Relaxed structures: Mn4Rh4CoIr3Si4

In Mn4Rh4CoIr3Si4, every Co atom was replaced by Cu, Ru or Pt. Each began in the structure of Mn4Rh4CoIr3Si4, and the atoms and the lattice relaxed within its symmetry.

Mn4Rh4CoIr3Si4 (P-43m), spin-polarized, relaxed in PBEsol (our DFT code):
{"group": "P-43m", "cell": {"a": 5.894}, "sites": [["Co", "1a", 0, 0, 0], ["Ir", "3c", 0, 0.5, 0.5], ["Mn", "4e", 0.243, 0.243, 0.243], ["Rh", "1b", 0.5, 0.5, 0.5], ["Rh", "3d", 0, 0, 0.5], ["Si", "4e", 0.2474, 0.2474, 0.7526]]}

Mn4Rh4CuIr3Si4 (P-43m), spin-polarized, unstable to distortion according to a learned potential, relaxed in r2SCAN (VASP):
{"group": "P-43m", "cell": {"a": 5.955}, "sites": [["Cu", "1a", 0, 0, 0], ["Ir", "3c", 0, 0.5, 0.5], ["Mn", "4e", 0.2432, 0.2432, 0.2432], ["Rh", "1b", 0.5, 0.5, 0.5], ["Rh", "3d", 0, 0, 0.5], ["Si", "4e", 0.2526, 0.2526, 0.7474]]}

Mn4Rh4Ir3RuSi4 (P-43m), spin-polarized, relaxed in r2SCAN (VASP):
{"group": "P-43m", "cell": {"a": 5.958}, "sites": [["Ir", "3c", 0, 0.5, 0.5], ["Mn", "4e", 0.2495, 0.2495, 0.2495], ["Rh", "1b", 0.5, 0.5, 0.5], ["Rh", "3d", 0, 0, 0.5], ["Ru", "1a", 0, 0, 0], ["Si", "4e", 0.247, 0.247, 0.753]]}

Mn4Rh4Ir3PtSi4 (P-43m), spin-polarized, unstable to distortion according to a learned potential, relaxed in r2SCAN (VASP):
{"group": "P-43m", "cell": {"a": 5.991}, "sites": [["Ir", "3c", 0, 0.5, 0.5], ["Mn", "4e", 0.2496, 0.2496, 0.2496], ["Pt", "1a", 0, 0, 0], ["Rh", "1b", 0.5, 0.5, 0.5], ["Rh", "3d", 0, 0, 0.5], ["Si", "4e", 0.254, 0.254, 0.746]]}
